Relaxed structures: LaYPd2

In LaYPd2, a fraction x of the Y atoms was replaced by Nd. Every composition used one cell of 8 atoms with 2 of these sites, and the atoms and the lattice relaxed.

LaYPd2 (Pm), relaxed in PBEsol (VASP):
{"group": "Pm", "cell": {"a": 3.76, "b": 4.598, "c": 5.641, "beta": 109.41}, "sites": [["La", "1a", 0.0003, 0, 0.0007], ["Pd", "1a", 0.2744, 0, 0.5491], ["Pd", "1b", 0.445, 0.5, 0.8898], ["Y", "1b", 0.7267, 0.5, 0.453]]}

LaYPd2 (Pm), relaxed in rVV10+U (our DFT code):
{"group": "Pm", "cell": {"a": 3.846, "b": 4.69, "c": 5.784, "beta": 109.38}, "sites": [["La", "1a", 0.9996, 0, 0.9994], ["Pd", "1a", 0.2715, 0, 0.5432], ["Pd", "1b", 0.4477, 0.5, 0.8954], ["Y", "1b", 0.7274, 0.5, 0.4546]]}

LaYPd2 (Pm), relaxed in optPBE-vdW (VASP):
{"group": "Pm", "cell": {"a": 3.838, "b": 4.665, "c": 5.766, "beta": 109.4}, "sites": [["La", "1a", 0.9995, 0, 0.9991], ["Pd", "1a", 0.2719, 0, 0.5441], ["Pd", "1b", 0.4475, 0.5, 0.8949], ["Y", "1b", 0.7274, 0.5, 0.4545]]}

LaYPd2 (Pm), relaxed in MS-B86bl (VASP):
{"group": "Pm", "cell": {"a": 3.823, "b": 4.651, "c": 5.709, "beta": 109.48}, "sites": [["La", "1a", 0.9997, 0, 0.9998], ["Pd", "1a", 0.2759, 0, 0.5519], ["Pd", "1b", 0.4436, 0.5, 0.8872], ["Y", "1b", 0.7272, 0.5, 0.4538]]}

LaYPd2 (Pm), relaxed in r2SCAN (our DFT code):
{"group": "Pm", "cell": {"a": 3.822, "b": 4.653, "c": 5.707, "beta": 109.48}, "sites": [["La", "1a", 0.9995, 0, 0.9994], ["Pd", "1a", 0.2737, 0, 0.5475], ["Pd", "1b", 0.4452, 0.5, 0.8905], ["Y", "1b", 0.7279, 0.5, 0.4552]]}

LaYPd2 (Pm), relaxed in HISS (our DFT code):
{"group": "Pm", "cell": {"a": 3.826, "b": 4.752, "c": 5.671, "beta": 109.7}, "sites": [["La", "1a", 0.9992, 0, 0.9989], ["Pd", "1a", 0.2744, 0, 0.5485], ["Pd", "1b", 0.4439, 0.5, 0.8878], ["Y", "1b", 0.7289, 0.5, 0.4574]]}

LaYPd2 (Pm), relaxed in HSE06 (our DFT code):
{"group": "Pm", "cell": {"a": 3.824, "b": 4.715, "c": 5.676, "beta": 109.68}, "sites": [["La", "1a", 0.9992, 0, 0.9993], ["Pd", "1a", 0.2745, 0, 0.5485], ["Pd", "1b", 0.4443, 0.5, 0.8887], ["Y", "1b", 0.7283, 0.5, 0.4562]]}

La2NdYPd4 (Cm), spin-polarized, relaxed in rVV10+U (our DFT code):
{"group": "Cm", "cell": {"a": 7.793, "b": 9.396, "c": 5.83, "beta": 109.55}, "sites": [["La", "4b", 0.2504, 0.2516, 0.0023], ["Nd", "2a", 0.3879, 0.5, 0.55], ["Pd", "2a", 0.0195, 0.5, 0.096], ["Pd", "2a", 0.0317, 0, 0.1092], ["Pd", "4b", 0.114, 0.2514, 0.4557], ["Y", "2a", 0.3859, 0, 0.5436]]}
